Relaxed structures: Mg2GeSiO6

A uniaxial stress strained Mg2GeSiO6 along [010]. Positive strain is tensile. Indices refer to the conventional cell of the ordered crystal (Cc). The atoms and the rest of the lattice relaxed, so that the only stress is the imposed one.

Mg2GeSiO6 (Cc), relaxed in r2SCAN (VASP):
{"group": "Cc", "cell": {"a": 10.292, "b": 8.824, "c": 5.387, "beta": 112.73}, "sites": [["Ge", "4a", 0.2089, 0.4066, 0.2026], ["Mg", "4a", 0.0012, 0.0973, 0.2621], ["Mg", "4a", 0.0033, 0.258, 0.7497], ["O", "4a", 0.1181, 0.2409, 0.1591], ["O", "4a", 0.1206, 0.0954, 0.6682], ["O", "4a", 0.1416, 0.4508, 0.8505], ["O", "4a", 0.3443, 0.025, 0.1132], ["O", "4a", 0.3789, 0.2455, 0.8502], ["O", "4a", 0.3915, 0.4111, 0.3457], ["Si", "4a", 0.2915, 0.0897, 0.7987]]}

Mg2GeSiO6 (Cc), relaxed in PBE (VASP):
{"group": "Cc", "cell": {"a": 10.407, "b": 8.96, "c": 5.461, "beta": 112.85}, "sites": [["Ge", "4a", 0.209, 0.4071, 0.2031], ["Mg", "4a", 0.001, 0.0999, 0.2625], ["Mg", "4a", 0.0041, 0.2571, 0.75], ["O", "4a", 0.117, 0.2429, 0.1566], ["O", "4a", 0.1207, 0.0959, 0.6667], ["O", "4a", 0.1418, 0.4511, 0.8516], ["O", "4a", 0.3433, 0.0231, 0.1104], ["O", "4a", 0.3799, 0.2433, 0.8537], ["O", "4a", 0.3917, 0.4113, 0.3469], ["Si", "4a", 0.2915, 0.0891, 0.7985]]}

Mg2GeSiO6 (Cc), +1.2% uniaxial strain along [010], relaxed in r2SCAN (VASP):
{"group": "Cc", "cell": {"a": 10.243, "b": 8.93, "c": 5.372, "beta": 112.58}, "sites": [["Ge", "4a", 0.2079, 0.4071, 0.2019], ["Mg", "4a", 0.0011, 0.0979, 0.2623], ["Mg", "4a", 0.0039, 0.2562, 0.7503], ["O", "4a", 0.1179, 0.2423, 0.1595], ["O", "4a", 0.1206, 0.0948, 0.6683], ["O", "4a", 0.1412, 0.4502, 0.849], ["O", "4a", 0.3448, 0.0235, 0.112], ["O", "4a", 0.3791, 0.2443, 0.8516], ["O", "4a", 0.3913, 0.4119, 0.3461], ["Si", "4a", 0.2923, 0.0894, 0.799]]}

Mg2GeSiO6 (Cc), +1.2% uniaxial strain along [010], relaxed in PBE (VASP):
{"group": "Cc", "cell": {"a": 10.362, "b": 9.068, "c": 5.446, "beta": 112.73}, "sites": [["Ge", "4a", 0.2081, 0.4076, 0.2026], ["Mg", "4a", 0.0008, 0.1005, 0.2626], ["Mg", "4a", 0.0047, 0.2554, 0.7506], ["O", "4a", 0.1168, 0.2444, 0.1571], ["O", "4a", 0.1207, 0.0955, 0.6667], ["O", "4a", 0.1415, 0.4506, 0.8504], ["O", "4a", 0.3437, 0.0213, 0.1088], ["O", "4a", 0.3801, 0.242, 0.8552], ["O", "4a", 0.3916, 0.412, 0.3475], ["Si", "4a", 0.2922, 0.0889, 0.7986]]}

Mg2GeSiO6 (Cc), +2.4% uniaxial strain along [010], relaxed in r2SCAN (VASP):
{"group": "Cc", "cell": {"a": 10.194, "b": 9.035, "c": 5.357, "beta": 112.42}, "sites": [["Ge", "4a", 0.207, 0.4074, 0.2015], ["Mg", "4a", 0.0009, 0.0983, 0.2624], ["Mg", "4a", 0.0044, 0.2546, 0.7509], ["O", "4a", 0.1176, 0.2438, 0.1599], ["O", "4a", 0.1205, 0.0943, 0.6683], ["O", "4a", 0.1409, 0.4498, 0.848], ["O", "4a", 0.3452, 0.0217, 0.1102], ["O", "4a", 0.3792, 0.243, 0.8531], ["O", "4a", 0.3912, 0.4124, 0.3467], ["Si", "4a", 0.293, 0.0892, 0.799]]}

Mg2GeSiO6 (Cc), +2.4% uniaxial strain along [010], relaxed in PBE (VASP):
{"group": "Cc", "cell": {"a": 10.317, "b": 9.175, "c": 5.433, "beta": 112.6}, "sites": [["Ge", "4a", 0.2071, 0.408, 0.2024], ["Mg", "4a", 0.0005, 0.1012, 0.2629], ["Mg", "4a", 0.0054, 0.2536, 0.7515], ["O", "4a", 0.1166, 0.2458, 0.1576], ["O", "4a", 0.1206, 0.0952, 0.6664], ["O", "4a", 0.1412, 0.4503, 0.8496], ["O", "4a", 0.344, 0.0189, 0.1059], ["O", "4a", 0.3802, 0.2408, 0.8571], ["O", "4a", 0.3914, 0.4125, 0.3485], ["Si", "4a", 0.2928, 0.0887, 0.7982]]}

Mg2GeSiO6 (Cc), +3.6% uniaxial strain along [010], relaxed in r2SCAN (VASP):
{"group": "Cc", "cell": {"a": 10.137, "b": 9.141, "c": 5.348, "beta": 112.18}, "sites": [["Ge", "4a", 0.2059, 0.4077, 0.2023], ["Mg", "4a", 0.0007, 0.0987, 0.2631], ["Mg", "4a", 0.0053, 0.2527, 0.7523], ["O", "4a", 0.1176, 0.2447, 0.1605], ["O", "4a", 0.1205, 0.094, 0.6678], ["O", "4a", 0.1402, 0.45, 0.849], ["O", "4a", 0.3458, 0.0169, 0.1032], ["O", "4a", 0.3793, 0.2422, 0.8564], ["O", "4a", 0.391, 0.4129, 0.3483], ["Si", "4a", 0.2937, 0.0892, 0.7971]]}

Mg2GeSiO6 (Cc), +3.6% uniaxial strain along [010], relaxed in PBE (VASP):
{"group": "Cc", "cell": {"a": 10.269, "b": 9.283, "c": 5.422, "beta": 112.46}, "sites": [["Ge", "4a", 0.2062, 0.4085, 0.2026], ["Mg", "4a", 0.0003, 0.102, 0.2635], ["Mg", "4a", 0.0062, 0.2517, 0.7527], ["O", "4a", 0.1164, 0.2471, 0.1582], ["O", "4a", 0.1206, 0.095, 0.666], ["O", "4a", 0.1408, 0.4502, 0.8496], ["O", "4a", 0.3444, 0.015, 0.1004], ["O", "4a", 0.3804, 0.2397, 0.86], ["O", "4a", 0.3913, 0.4129, 0.3499], ["Si", "4a", 0.2935, 0.0885, 0.7969]]}

Mg2GeSiO6 (Cc), +3.6% uniaxial strain along [010], other dimensions held, relaxed in r2SCAN (VASP):
{"group": "Cc", "cell": {"a": 10.29, "b": 9.141, "c": 5.388, "beta": 112.72}, "sites": [["Ge", "4a", 0.2071, 0.4082, 0.2013], ["Mg", "4a", 0.0005, 0.1016, 0.2628], ["Mg", "4a", 0.0057, 0.2521, 0.7522], ["O", "4a", 0.1166, 0.2465, 0.1589], ["O", "4a", 0.1211, 0.0954, 0.667], ["O", "4a", 0.1422, 0.4505, 0.8488], ["O", "4a", 0.3432, 0.0181, 0.1053], ["O", "4a", 0.38, 0.2406, 0.8575], ["O", "4a", 0.3908, 0.4126, 0.3477], ["Si", "4a", 0.2928, 0.0888, 0.7984]]}

Mg2GeSiO6 (Cc), +3.6% uniaxial strain along [010], other dimensions held, relaxed in PBE (VASP):
{"group": "Cc", "cell": {"a": 10.407, "b": 9.283, "c": 5.461, "beta": 112.85}, "sites": [["Ge", "4a", 0.2073, 0.4088, 0.2026], ["Mg", "4a", 0.0068, 0.2511, 0.753], ["Mg", "4a", 0.4999, 0.3948, 0.7635], ["O", "4a", 0.1157, 0.2485, 0.1566], ["O", "4a", 0.1212, 0.0969, 0.6647], ["O", "4a", 0.1425, 0.451, 0.8509], ["O", "4a", 0.3419, 0.0148, 0.0996], ["O", "4a", 0.381, 0.2384, 0.8618], ["O", "4a", 0.3911, 0.4124, 0.3503], ["Si", "4a", 0.2926, 0.0883, 0.797]]}
